Relaxed structures: Pt2Ni6GeSi7

Hydrostatic pressure was applied to Pt2Ni6GeSi7. The atoms and the lattice relaxed at each pressure.

Pt2Ni6GeSi7 (Pm), at 5 GPa, relaxed in PBE:
{"group": "Pm", "cell": {"a": 5.276, "b": 3.402, "c": 11.458, "beta": 90.34}, "sites": [["Ge", "1a", 0.1897, 0, 0.8065], ["Ni", "1a", 0.009, 0, 0.0913], ["Ni", "1a", 0.5063, 0, 0.6575], ["Ni", "1a", 0.5124, 0, 0.152], ["Ni", "1b", 0.4965, 0.5, 0.3374], ["Ni", "1b", 0.4993, 0.5, 0.852], ["Ni", "1b", 0.9829, 0.5, 0.9145], ["Pt", "1a", 0.9993, 0, 0.5985], ["Pt", "1b", 0.9977, 0.5, 0.3965], ["Si", "1a", 0.1892, 0, 0.2769], ["Si", "1a", 0.6589, 0, 0.4557], ["Si", "1a", 0.6786, 0, 0.9617], ["Si", "1b", 0.3203, 0.5, 0.0428], ["Si", "1b", 0.3381, 0.5, 0.5407], ["Si", "1b", 0.8081, 0.5, 0.7205], ["Si", "1b", 0.8137, 0.5, 0.1955]]}

Pt2Ni6GeSi7 (Pm), at 5 GPa, relaxed in r2SCAN:
{"group": "Pm", "cell": {"a": 5.221, "b": 3.385, "c": 11.371, "beta": 90.32}, "sites": [["Ge", "1a", 0.1901, 0, 0.8064], ["Ni", "1a", 0.0082, 0, 0.0914], ["Ni", "1a", 0.5057, 0, 0.6571], ["Ni", "1a", 0.5117, 0, 0.1517], ["Ni", "1b", 0.4969, 0.5, 0.3379], ["Ni", "1b", 0.499, 0.5, 0.8524], ["Ni", "1b", 0.9845, 0.5, 0.914], ["Pt", "1a", 0.9989, 0, 0.5992], ["Pt", "1b", 0.9982, 0.5, 0.3963], ["Si", "1a", 0.1888, 0, 0.2764], ["Si", "1a", 0.6583, 0, 0.456], ["Si", "1a", 0.6785, 0, 0.9617], ["Si", "1b", 0.3207, 0.5, 0.0428], ["Si", "1b", 0.3389, 0.5, 0.5404], ["Si", "1b", 0.8081, 0.5, 0.7211], ["Si", "1b", 0.8134, 0.5, 0.1953]]}

Pt2Ni6GeSi7 (Pm), at 10 GPa, relaxed in PBE:
{"group": "Pm", "cell": {"a": 5.233, "b": 3.378, "c": 11.341, "beta": 90.39}, "sites": [["Ge", "1a", 0.188, 0, 0.8072], ["Ni", "1a", 0.0103, 0, 0.0904], ["Ni", "1a", 0.5073, 0, 0.6586], ["Ni", "1a", 0.514, 0, 0.1525], ["Ni", "1b", 0.4956, 0.5, 0.3366], ["Ni", "1b", 0.4974, 0.5, 0.8514], ["Ni", "1b", 0.9817, 0.5, 0.9152], ["Pt", "1a", 0.0005, 0, 0.5984], ["Pt", "1b", 0.9967, 0.5, 0.3967], ["Si", "1a", 0.1887, 0, 0.2766], ["Si", "1a", 0.6572, 0, 0.4554], ["Si", "1a", 0.6771, 0, 0.9612], ["Si", "1b", 0.3216, 0.5, 0.0433], ["Si", "1b", 0.3401, 0.5, 0.5411], ["Si", "1b", 0.8087, 0.5, 0.7208], ["Si", "1b", 0.8151, 0.5, 0.1946]]}

Pt2Ni6GeSi7 (Pm), at 10 GPa, relaxed in r2SCAN:
{"group": "Pm", "cell": {"a": 5.182, "b": 3.362, "c": 11.263, "beta": 90.37}, "sites": [["Ge", "1a", 0.1885, 0, 0.8071], ["Ni", "1a", 0.0094, 0, 0.0905], ["Ni", "1a", 0.5066, 0, 0.6582], ["Ni", "1a", 0.5132, 0, 0.1522], ["Ni", "1b", 0.4961, 0.5, 0.3371], ["Ni", "1b", 0.4972, 0.5, 0.8518], ["Ni", "1b", 0.9832, 0.5, 0.9147], ["Pt", "1a", 0.0001, 0, 0.599], ["Pt", "1b", 0.9973, 0.5, 0.3965], ["Si", "1a", 0.1885, 0, 0.2762], ["Si", "1a", 0.6568, 0, 0.4557], ["Si", "1a", 0.6771, 0, 0.9612], ["Si", "1b", 0.3218, 0.5, 0.0433], ["Si", "1b", 0.3407, 0.5, 0.5409], ["Si", "1b", 0.8086, 0.5, 0.7214], ["Si", "1b", 0.8147, 0.5, 0.1944]]}

Pt2Ni6GeSi7 (Pm), at 15 GPa, relaxed in PBE:
{"group": "Pm", "cell": {"a": 5.193, "b": 3.359, "c": 11.235, "beta": 90.44}, "sites": [["Ge", "1a", 0.1865, 0, 0.8079], ["Ni", "1a", 0.0115, 0, 0.0897], ["Ni", "1a", 0.5081, 0, 0.6595], ["Ni", "1a", 0.5154, 0, 0.1529], ["Ni", "1b", 0.4948, 0.5, 0.3359], ["Ni", "1b", 0.4957, 0.5, 0.8508], ["Ni", "1b", 0.9806, 0.5, 0.9158], ["Pt", "1a", 0.0016, 0, 0.5983], ["Pt", "1b", 0.9958, 0.5, 0.3969], ["Si", "1a", 0.1883, 0, 0.2765], ["Si", "1a", 0.6556, 0, 0.455], ["Si", "1a", 0.6758, 0, 0.9607], ["Si", "1b", 0.3227, 0.5, 0.0438], ["Si", "1b", 0.3419, 0.5, 0.5415], ["Si", "1b", 0.8093, 0.5, 0.721], ["Si", "1b", 0.8164, 0.5, 0.1938]]}

Pt2Ni6GeSi7 (Pm), at 15 GPa, relaxed in r2SCAN:
{"group": "Pm", "cell": {"a": 5.146, "b": 3.344, "c": 11.165, "beta": 90.41}, "sites": [["Ge", "1a", 0.1872, 0, 0.8079], ["Ni", "1a", 0.0106, 0, 0.0897], ["Ni", "1a", 0.5074, 0, 0.6591], ["Ni", "1a", 0.5146, 0, 0.1525], ["Ni", "1b", 0.4954, 0.5, 0.3364], ["Ni", "1b", 0.4957, 0.5, 0.8513], ["Ni", "1b", 0.9821, 0.5, 0.9153], ["Pt", "1a", 0.0011, 0, 0.5989], ["Pt", "1b", 0.9964, 0.5, 0.3966], ["Si", "1a", 0.1882, 0, 0.2761], ["Si", "1a", 0.6553, 0, 0.4553], ["Si", "1a", 0.6759, 0, 0.9608], ["Si", "1b", 0.3229, 0.5, 0.0437], ["Si", "1b", 0.3423, 0.5, 0.5413], ["Si", "1b", 0.809, 0.5, 0.7216], ["Si", "1b", 0.8159, 0.5, 0.1936]]}
